Relaxed structures: Ta5V

A uniaxial stress strained Ta5V along [110]. Positive strain is tensile. The atoms and the rest of the lattice relaxed, so that the only stress is the imposed one.

Ta5V (P4/mmm), relaxed in LDA (VASP):
{"group": "P4/mmm", "cell": {"a": 3.206, "c": 9.661}, "sites": [["Ta", "1a", 0, 0, 0], ["Ta", "2g", 0, 0, 0.3449], ["Ta", "2h", 0.5, 0.5, 0.1714], ["V", "1d", 0.5, 0.5, 0.5]]}

Ta5V (P4/mmm), relaxed in r2SCAN+D3(BJ)-ATM (our DFT code):
{"group": "P4/mmm", "cell": {"a": 3.244, "c": 9.777}, "sites": [["Ta", "1a", 0, 0, 0], ["Ta", "2g", 0, 0, 0.3452], ["Ta", "2h", 0.5, 0.5, 0.1714], ["V", "1d", 0.5, 0.5, 0.5]]}

Ta5V (P4/mmm), relaxed in OFR2 (VASP):
{"group": "P4/mmm", "cell": {"a": 3.238, "c": 9.759}, "sites": [["Ta", "1a", 0, 0, 0], ["Ta", "2g", 0, 0, 0.3449], ["Ta", "2h", 0.5, 0.5, 0.1713], ["V", "1d", 0.5, 0.5, 0.5]]}

Ta5V (P4/mmm), relaxed in HISS (our DFT code):
{"group": "P4/mmm", "cell": {"a": 3.253, "c": 9.834}, "sites": [["Ta", "1a", 0, 0, 0], ["Ta", "2g", 0, 0, 0.3499], ["Ta", "2h", 0.5, 0.5, 0.1729], ["V", "1d", 0.5, 0.5, 0.5]]}

Ta5V (P4/mmm), relaxed in rev-vdW-DF2 (CP2K):
{"group": "P4/mmm", "cell": {"a": 3.248, "c": 9.797}, "sites": [["Ta", "1a", 0, 0, 0], ["Ta", "2g", 0, 0, 0.3448], ["Ta", "2h", 0.5, 0.5, 0.171], ["V", "1d", 0.5, 0.5, 0.5]]}

Ta5V (P4/mmm), -3% uniaxial strain along [110], relaxed in r2SCAN (our DFT code):
{"group": "Cmmm", "cell": {"a": 4.464, "b": 4.653, "c": 9.926}, "sites": [["Ta", "2a", 0, 0, 0], ["Ta", "4k", 0, 0, 0.3459], ["Ta", "4l", 0, 0.5, 0.1713], ["V", "2c", 0, 0.5, 0.5]]}

Ta5V (P4/mmm), -3% uniaxial strain along [110], relaxed in PBEsol (our DFT code):
{"group": "Cmmm", "cell": {"a": 4.427, "b": 4.623, "c": 9.838}, "sites": [["Ta", "2a", 0, 0, 0], ["Ta", "4k", 0, 0, 0.3453], ["Ta", "4l", 0, 0.5, 0.1711], ["V", "2c", 0, 0.5, 0.5]]}

Ta5V (P4/mmm), -3% uniaxial strain along [110], relaxed in r2SCAN+D3(BJ)-ATM (our DFT code):
{"group": "Cmmm", "cell": {"a": 4.449, "b": 4.64, "c": 9.899}, "sites": [["Ta", "2a", 0, 0, 0], ["Ta", "4k", 0, 0, 0.346], ["Ta", "4l", 0, 0.5, 0.1714], ["V", "2c", 0, 0.5, 0.5]]}

Ta5V (P4/mmm), -3% uniaxial strain along [110], relaxed in HSE06 (our DFT code):
{"group": "Cmmm", "cell": {"a": 4.462, "b": 4.644, "c": 9.983}, "sites": [["Ta", "2a", 0, 0, 0], ["Ta", "4k", 0, 0, 0.3482], ["Ta", "4l", 0, 0.5, 0.1714], ["V", "2c", 0, 0.5, 0.5]]}

Ta5V (P4/mmm), -1.5% uniaxial strain along [110], relaxed in r2SCAN (our DFT code):
{"group": "Cmmm", "cell": {"a": 4.533, "b": 4.627, "c": 9.861}, "sites": [["Ta", "2a", 0, 0, 0], ["Ta", "4k", 0, 0, 0.3454], ["Ta", "4l", 0, 0.5, 0.1713], ["V", "2c", 0, 0.5, 0.5]]}

Ta5V (P4/mmm), -1.5% uniaxial strain along [110], relaxed in PBEsol (our DFT code):
{"group": "Cmmm", "cell": {"a": 4.496, "b": 4.593, "c": 9.784}, "sites": [["Ta", "2a", 0, 0, 0], ["Ta", "4k", 0, 0, 0.345], ["Ta", "4l", 0, 0.5, 0.1712], ["V", "2c", 0, 0.5, 0.5]]}

Ta5V (P4/mmm), -1.5% uniaxial strain along [110], relaxed in r2SCAN+D3(BJ)-ATM (our DFT code):
{"group": "Cmmm", "cell": {"a": 4.518, "b": 4.614, "c": 9.834}, "sites": [["Ta", "2a", 0, 0, 0], ["Ta", "4k", 0, 0, 0.3456], ["Ta", "4l", 0, 0.5, 0.1714], ["V", "2c", 0, 0.5, 0.5]]}

Ta5V (P4/mmm), -1.5% uniaxial strain along [110], relaxed in HSE06 (our DFT code):
{"group": "Cmmm", "cell": {"a": 4.531, "b": 4.618, "c": 9.908}, "sites": [["Ta", "2a", 0, 0, 0], ["Ta", "4k", 0, 0, 0.3485], ["Ta", "4l", 0, 0.5, 0.1715], ["V", "2c", 0, 0.5, 0.5]]}

Ta5V (P4/mmm), +1.5% uniaxial strain along [110], relaxed in r2SCAN (our DFT code):
{"group": "Cmmm", "cell": {"a": 4.577, "b": 4.671, "c": 9.751}, "sites": [["Ta", "2a", 0, 0, 0], ["Ta", "4k", 0, 0, 0.345], ["Ta", "4l", 0, 0.5, 0.1714], ["V", "2c", 0, 0.5, 0.5]]}

Ta5V (P4/mmm), +1.5% uniaxial strain along [110], relaxed in PBEsol (our DFT code):
{"group": "Cmmm", "cell": {"a": 4.542, "b": 4.633, "c": 9.684}, "sites": [["Ta", "2a", 0, 0, 0], ["Ta", "4k", 0, 0, 0.3445], ["Ta", "4l", 0, 0.5, 0.1713], ["V", "2c", 0, 0.5, 0.5]]}

Ta5V (P4/mmm), +1.5% uniaxial strain along [110], relaxed in r2SCAN+D3(BJ)-ATM (our DFT code):
{"group": "Cmmm", "cell": {"a": 4.563, "b": 4.655, "c": 9.721}, "sites": [["Ta", "2a", 0, 0, 0], ["Ta", "4k", 0, 0, 0.3451], ["Ta", "4l", 0, 0.5, 0.1715], ["V", "2c", 0, 0.5, 0.5]]}

Ta5V (P4/mmm), +1.5% uniaxial strain along [110], relaxed in HSE06 (our DFT code):
{"group": "Cmmm", "cell": {"a": 4.58, "b": 4.669, "c": 9.784}, "sites": [["Ta", "2a", 0, 0, 0], ["Ta", "4k", 0, 0, 0.3484], ["Ta", "4l", 0, 0.5, 0.1718], ["V", "2c", 0, 0.5, 0.5]]}

Ta5V (P4/mmm), +3% uniaxial strain along [110], relaxed in r2SCAN (our DFT code):
{"group": "Cmmm", "cell": {"a": 4.555, "b": 4.74, "c": 9.699}, "sites": [["Ta", "2a", 0, 0, 0], ["Ta", "4k", 0, 0, 0.345], ["Ta", "4l", 0, 0.5, 0.1715], ["V", "2c", 0, 0.5, 0.5]]}

Ta5V (P4/mmm), +3% uniaxial strain along [110], relaxed in PBEsol (our DFT code):
{"group": "Cmmm", "cell": {"a": 4.521, "b": 4.701, "c": 9.629}, "sites": [["Ta", "2a", 0, 0, 0], ["Ta", "4k", 0, 0, 0.3445], ["Ta", "4l", 0, 0.5, 0.1714], ["V", "2c", 0, 0.5, 0.5]]}

Ta5V (P4/mmm), +3% uniaxial strain along [110], relaxed in LDA (VASP):
{"group": "Cmmm", "cell": {"a": 4.483, "b": 4.67, "c": 9.565}, "sites": [["Ta", "2a", 0, 0, 0], ["Ta", "4k", 0, 0, 0.3446], ["Ta", "4l", 0, 0.5, 0.1715], ["V", "2c", 0, 0.5, 0.5]]}

Ta5V (P4/mmm), +3% uniaxial strain along [110], relaxed in r2SCAN+D3(BJ)-ATM (our DFT code):
{"group": "Cmmm", "cell": {"a": 4.541, "b": 4.724, "c": 9.671}, "sites": [["Ta", "2a", 0, 0, 0], ["Ta", "4k", 0, 0, 0.345], ["Ta", "4l", 0, 0.5, 0.1715], ["V", "2c", 0, 0.5, 0.5]]}

Ta5V (P4/mmm), +3% uniaxial strain along [110], relaxed in OFR2 (VASP):
{"group": "Cmmm", "cell": {"a": 4.533, "b": 4.715, "c": 9.655}, "sites": [["Ta", "2a", 0, 0, 0], ["Ta", "4k", 0, 0, 0.3448], ["Ta", "4l", 0, 0.5, 0.1715], ["V", "2c", 0, 0.5, 0.5]]}

Ta5V (P4/mmm), +3% uniaxial strain along [110], relaxed in HSE06 (our DFT code):
{"group": "Cmmm", "cell": {"a": 4.56, "b": 4.738, "c": 9.727}, "sites": [["Ta", "2a", 0, 0, 0], ["Ta", "4k", 0, 0, 0.3481], ["Ta", "4l", 0, 0.5, 0.1718], ["V", "2c", 0, 0.5, 0.5]]}

Ta5V (P4/mmm), +3% uniaxial strain along [110], relaxed in HISS (our DFT code):
{"group": "Cmmm", "cell": {"a": 4.569, "b": 4.738, "c": 9.7}, "sites": [["Ta", "2a", 0, 0, 0], ["Ta", "4k", 0, 0, 0.3491], ["Ta", "4l", 0, 0.5, 0.1726], ["V", "2c", 0, 0.5, 0.5]]}

Ta5V (P4/mmm), +3% uniaxial strain along [110], relaxed in rev-vdW-DF2 (CP2K):
{"group": "Cmmm", "cell": {"a": 4.55, "b": 4.732, "c": 9.688}, "sites": [["Ta", "2a", 0, 0, 0], ["Ta", "4k", 0, 0, 0.3446], ["Ta", "4l", 0, 0.5, 0.1712], ["V", "2c", 0, 0.5, 0.5]]}

Ta5V (P4/mmm), +3% uniaxial strain along [110], other dimensions held, relaxed in r2SCAN (our DFT code):
{"group": "Cmmm", "cell": {"a": 4.602, "b": 4.74, "c": 9.803}, "sites": [["Ta", "2a", 0, 0, 0], ["Ta", "4k", 0, 0, 0.345], ["Ta", "4l", 0, 0.5, 0.1715], ["V", "2c", 0, 0.5, 0.5]]}

Ta5V (P4/mmm), +3% uniaxial strain along [110], other dimensions held, relaxed in PBEsol (our DFT code):
{"group": "Cmmm", "cell": {"a": 4.564, "b": 4.701, "c": 9.737}, "sites": [["Ta", "2a", 0, 0, 0], ["Ta", "4k", 0, 0, 0.3444], ["Ta", "4l", 0, 0.5, 0.1713], ["V", "2c", 0, 0.5, 0.5]]}

Ta5V (P4/mmm), +3% uniaxial strain along [110], other dimensions held, relaxed in r2SCAN+D3(BJ)-ATM (our DFT code):
{"group": "Cmmm", "cell": {"a": 4.586, "b": 4.724, "c": 9.779}, "sites": [["Ta", "2a", 0, 0, 0], ["Ta", "4k", 0, 0, 0.3451], ["Ta", "4l", 0, 0.5, 0.1716], ["V", "2c", 0, 0.5, 0.5]]}

Ta5V (P4/mmm), +3% uniaxial strain along [110], other dimensions held, relaxed in HSE06 (our DFT code):
{"group": "Cmmm", "cell": {"a": 4.6, "b": 4.738, "c": 9.844}, "sites": [["Ta", "2a", 0, 0, 0], ["Ta", "4k", 0, 0, 0.3487], ["Ta", "4l", 0, 0.5, 0.1721], ["V", "2c", 0, 0.5, 0.5]]}
